Relaxed structures: Cd8Se5Te3

One point defect at a time was put into Cd8Se5Te3: Se vacancy (site 3 of 5); Cd vacancy (site 7 of 8). The perfect cell has 32 atoms. Its lattice was held, and the atoms relaxed.

Cd8Se5Te3 (Cm), relaxed in PBEsol:
{"group": "Cm", "cell": {"a": 29.804, "b": 4.412, "c": 7.63, "beta": 104.83}, "sites": [["Cd", "2a", 0.0069, 0.5, 0.8394], ["Cd", "2a", 0.1296, 0, 0.8069], ["Cd", "2a", 0.1301, 0.5, 0.2846], ["Cd", "2a", 0.2477, 0, 0.5819], ["Cd", "2a", 0.2501, 0.5, 0.0834], ["Cd", "2a", 0.368, 0, 0.0322], ["Cd", "2a", 0.3687, 0.5, 0.538], ["Cd", "2a", 0.4996, 0.5, 0.3341], ["Se", "2a", 0.0985, 0.5, 0.9295], ["Se", "2a", 0.2213, 0, 0.8908], ["Se", "2a", 0.2216, 0.5, 0.3866], ["Se", "2a", 0.3397, 0, 0.672], ["Se", "2a", 0.3416, 0.5, 0.1758], ["Te", "2a", 0.0964, 0, 0.4306], ["Te", "2a", 0.4654, 0, 0.1264], ["Te", "2a", 0.4666, 0.5, 0.6395]]}

A neutral Se vacancy (site 3 of 5) in Cd8Se5Te3 (Cm), 32-atom cell, relaxed in PBEsol:
31
Lattice="-1.9577 -4.4122 7.3746 -1.9577 4.4122 7.3746 -12.9446 2.2061 -7.3827" pbc="T T T"
Cd -14.185 2.168 -2.456
Te -11.466 1.997 -1.815
Cd -7.494 2.187 -0.676
Cd -10.964 4.252 -0.284
Se -4.885 2.172 0.012
Cd -11.448 -0.198 0.186
Se -8.691 0.025 0.448
Cd -14.286 -0.376 1.27
Cd -15.197 4.267 1.284
Cd -4.229 0.029 1.479
Se -12.559 4.496 1.835
Te -1.449 0.019 2.156
Cd -12.167 -1.858 2.89
Cd -8.271 0.007 3.077
Cd -8.254 4.574 3.087
Se -5.709 -0.008 3.745
Cd -11.784 2.947 3.746
Se -9.625 -2.107 3.989
Se -9.303 2.327 4.155
Cd -5.24 -2.204 5.248
Cd -5.326 2.225 5.19
Te -13.606 2.135 5.627
Te -2.602 2.176 5.892
Te -2.499 -2.266 6.014
Cd -9.327 2.297 6.859
Se -6.726 2.203 7.476
Se -10.385 0.03 7.802
Cd -6.157 -0.066 8.827
Te -3.338 -0.377 9.365
Se -7.631 0.04 11.098
Cd -3.351 -0.025 12.086

A neutral Cd vacancy (site 7 of 8) in Cd8Se5Te3 (Cm), 32-atom cell, relaxed in PBEsol:
31
Lattice="-1.9577 -4.4122 7.3746 -1.9577 4.4122 7.3746 -12.9446 2.2061 -7.3827" pbc="T T T"
Cd -9.9 2.202 -4.023
Te -11.583 2.206 -1.77
Cd -7.22 2.201 -0.599
Cd -10.952 -0.003 -0.162
Cd -10.941 4.415 -0.167
Se -4.72 2.105 0.13
Se -8.407 0.002 0.416
Cd -15.067 -0.107 1.335
Cd -15.058 4.522 1.337
Se -12.512 -0.015 1.976
Te -1.87 -0.001 2.046
Se -12.501 4.419 1.973
Cd -8.143 0.005 3.09
Cd -8.203 4.407 3.086
Cd -11.894 2.201 3.34
Se -5.608 0.001 3.675
Se -9.342 -2.2 4.082
Se -9.368 2.2 4.073
Cd -1.298 0.001 4.768
Cd -5.46 -2.125 5.199
Cd -5.461 2.122 5.205
Te -13.554 2.205 5.608
Te -2.646 -2.184 5.929
Te -2.648 2.181 5.934
Cd -9.185 2.214 6.767
Se -6.686 2.319 7.506
Se -10.344 0.001 7.787
Cd -6.388 0.006 8.699
Te -3.56 0.004 9.489
Se -7.61 -0.003 11.13
Cd -3.31 -0.003 12.258
